Relaxed structures: Sr7H12Cl2

In Sr7H12Cl2, one Sr atom in 14 (3-fold site) was replaced by Na or K. All runs used one cell of 42 atoms, in which the atoms and the lattice relaxed.

Sr7H12Cl2 (P-6), relaxed in r2SCAN (VASP):
{"group": "P-6", "cell": {"a": 9.967, "c": 3.934}, "sites": [["Cl", "1d", "1/3", "2/3", 0.5], ["Cl", "1e", "2/3", "1/3", 0], ["H", "3j", 0.0596, 0.4248, 0], ["H", "3j", 0.2765, 0.1577, 0], ["H", "3k", 0.1031, 0.2162, 0.5], ["H", "3k", 0.4396, 0.3907, 0.5], ["Sr", "1a", 0, 0, 0], ["Sr", "3j", 0.1078, 0.6955, 0], ["Sr", "3k", 0.3998, 0.1172, 0.5]]}

Sr7H12Cl2 (P-6), relaxed in PBEsol (GPAW):
{"group": "P-6", "cell": {"a": 9.821, "c": 3.889}, "sites": [["Cl", "1d", "1/3", "2/3", 0.5], ["Cl", "1e", "2/3", "1/3", 0], ["H", "3j", 0.0591, 0.4243, 0], ["H", "3j", 0.2772, 0.1572, 0], ["H", "3k", 0.1061, 0.2161, 0.5], ["H", "3k", 0.4398, 0.3903, 0.5], ["Sr", "1a", 0, 0, 0], ["Sr", "3j", 0.1082, 0.6959, 0], ["Sr", "3k", 0.4, 0.1176, 0.5]]}

Na substituting for Sr (3-fold site) in Sr7H12Cl2 (P-6), 1 in 14, spin-polarized, relaxed in r2SCAN (VASP):
{"group": "P-6", "cell": {"a": 9.903, "c": 7.899}, "sites": [["Cl", "1e", "2/3", "1/3", 0], ["Cl", "1f", "2/3", "1/3", 0.5], ["Cl", "2h", "1/3", "2/3", 0.2484], ["H", "3j", 0.0562, 0.4255, 0], ["H", "3j", 0.2624, 0.1437, 0], ["H", "3k", 0.056, 0.4223, 0.5], ["H", "3k", 0.2775, 0.1574, 0.5], ["H", "6l", 0.1142, 0.8848, 0.2661], ["H", "6l", 0.4405, 0.3913, 0.2479], ["Na", "1a", 0, 0, 0], ["Sr", "1b", 0, 0, 0.5], ["Sr", "3j", 0.1076, 0.7035, 0], ["Sr", "3k", 0.1081, 0.6942, 0.5], ["Sr", "6l", 0.3969, 0.1165, 0.2491]]}

Na substituting for Sr (3-fold site) in Sr7H12Cl2 (P-6), 1 in 14, spin-polarized, relaxed in PBEsol (GPAW):
{"group": "P-6", "cell": {"a": 9.748, "c": 7.811}, "sites": [["Cl", "1e", "2/3", "1/3", 0], ["Cl", "1f", "2/3", "1/3", 0.5], ["Cl", "2h", "1/3", "2/3", 0.248], ["H", "3j", 0.0557, 0.4272, 0], ["H", "3j", 0.2626, 0.1405, 0], ["H", "3k", 0.0557, 0.4223, 0.5], ["H", "3k", 0.278, 0.1558, 0.5], ["H", "6l", 0.1101, 0.882, 0.2659], ["H", "6l", 0.4398, 0.3899, 0.2478], ["Na", "1a", 0, 0, 0], ["Sr", "1b", 0, 0, 0.5], ["Sr", "3j", 0.108, 0.7051, 0], ["Sr", "3k", 0.1085, 0.6946, 0.5], ["Sr", "6l", 0.3973, 0.1159, 0.2491]]}

K substituting for Sr (3-fold site) in Sr7H12Cl2 (P-6), 1 in 14, relaxed in r2SCAN (VASP):
{"group": "P-6", "cell": {"a": 9.996, "c": 7.908}, "sites": [["Cl", "1e", "2/3", "1/3", 0], ["Cl", "1f", "2/3", "1/3", 0.5], ["Cl", "2h", "1/3", "2/3", 0.2491], ["H", "3j", 0.0572, 0.4201, 0], ["H", "3j", 0.2916, 0.1673, 0], ["H", "3k", 0.0554, 0.4215, 0.5], ["H", "3k", 0.2785, 0.1603, 0.5], ["H", "6l", 0.1141, 0.2316, 0.2668], ["H", "6l", 0.4431, 0.3957, 0.2507], ["K", "1a", 0, 0, 0], ["Sr", "1b", 0, 0, 0.5], ["Sr", "3j", 0.1066, 0.6955, 0], ["Sr", "3k", 0.1091, 0.695, 0.5], ["Sr", "6l", 0.3989, 0.1199, 0.2502]]}

K substituting for Sr (3-fold site) in Sr7H12Cl2 (P-6), 1 in 14, relaxed in PBEsol (GPAW):
{"group": "P-6", "cell": {"a": 9.831, "c": 7.832}, "sites": [["Cl", "1e", "2/3", "1/3", 0], ["Cl", "1f", "2/3", "1/3", 0.5], ["Cl", "2h", "1/3", "2/3", 0.249], ["H", "3j", 0.0569, 0.4182, 0], ["H", "3j", 0.291, 0.1661, 0], ["H", "3k", 0.0555, 0.4185, 0.5], ["H", "3k", 0.279, 0.1601, 0.5], ["H", "6l", 0.1121, 0.8817, 0.2664], ["H", "6l", 0.444, 0.3958, 0.2506], ["K", "1a", 0, 0, 0], ["Sr", "1b", 0, 0, 0.5], ["Sr", "3j", 0.1062, 0.6943, 0], ["Sr", "3k", 0.1084, 0.693, 0.5], ["Sr", "6l", 0.3981, 0.1201, 0.2502]]}
